GaGeBi2 (Fm-3m)

GaGeBi2 was built from GaSnBi2 (Fm-3m) by replacing Sn by Ge.

Method
The geometry is from r2SCAN (our DFT code, 500 eV cutoff) under symmetry constraints. Values from the hybrid HSE06 (our DFT code), PBEsol (our DFT code) and the hybrid HSE12s+SOC (our DFT code) follow a separate relaxation.

Computing times, on virtual CPUs of a shared AMD EPYC server
Method | k-points | One run
r2SCAN (our DFT code) | 9×9×9 | 27 s on 1 CPU
r2SCAN (GPAW) | 9×9×9 | not given
PBEsol (our DFT code) | 9×9×9 | 20 s on 1 CPU
rMS-RPBEl (VASP) | 9×9×9 | not given
LAK (VASP) | 9×9×9 | not given
HSE06 (our DFT code) | 7×7×7 | 37 s on 4 CPUs
HSE12s+SOC (our DFT code) | 7×7×7 | 83 s on 12 CPUs
RPA@r2SCAN (VASP) | n/a | not given
One run is the wall time to compute the 4-atom cell from scratch, at fixed geometry with those k-points, plus any analysis of its bands, orbitals and charges, which differs between methods. The RPA's time for a cell covers about twenty starts of its program, on the primitive cell and several k-meshes, which count as one run.

A machine-learned potential finds that this structure, once disturbed, distorts and gains at least 86 meV per atom. The Fermi velocity is from interpolated bands, which at times puts it 10 to 20% too low. HSE06 tends to make a metal's bands too wide and its moments too large, so a GGA is often nearer to measurement. HSE12s+SOC tends to make a metal's bands too wide and its moments too large, so a GGA is often nearer to measurement. HSE12s is a refit of the screened hybrid HSE06, with more exact exchange of half the range. The density of states is a broadened average over interpolated bands, and can be 20% or more from the value at the Fermi level itself.

Structure
The crystal is cubic (Fm-3m). Its primitive cell in extended XYZ format, in Å:
4
Lattice="0 3.6887 3.6887 3.6887 0 3.6887 3.6887 3.6887 0" pbc="T T T"
Ga 0 0 0
Ge 3.689 3.689 3.689
Bi 1.844 1.844 1.844
Bi 5.533 5.533 5.533

Stability
At 0 K, AM05 in the program VASP finds no imaginary vibration at the zone centre, though the machine-learned potential SevenNet-l3i5 finds almost no stiffness against one strain. In r2SCAN it is unstable against its elements. The RPA's numerical error is about 5 meV per atom in a crystal with a clear gap and 15 in one without, or at times three times that, so it doesn't resolve smaller differences. In RPA@r2SCAN (VASP), at the r2SCAN geometry, this crystal's formation energy from the elements is 0.272 eV/atom.

Properties
Property | r2SCAN | HSE06 | PBEsol | HSE12s+SOC
Formation energy (eV/atom) | 0.365 | 0.299 | 0.174 | n/a
Volume per atom (Å³) | 25.09 | 25.38 | 24.24 | 25.89
Density of states at E_F (states/eV per atom) | 0.59 | 0.56 | 0.60 | 0.48
Highest phonon at Γ (cm⁻¹) | n/a | 101 | n/a | n/a
Mean Fermi velocity (10⁵ m/s) | 10.0 | 11.3 | 9.8 | 9.5

It has no band gap in r2SCAN. It has none in HSE06 or HSE12s+SOC either. With 12×12×12 k-points in place of 9×9×9, r2SCAN gives a density of states at E_F of 0.54 states/eV per atom and a mean Fermi velocity of 12.0 × 10⁵ m/s. LAK in the program VASP disagrees on the formation energy, giving 0.499 eV/atom.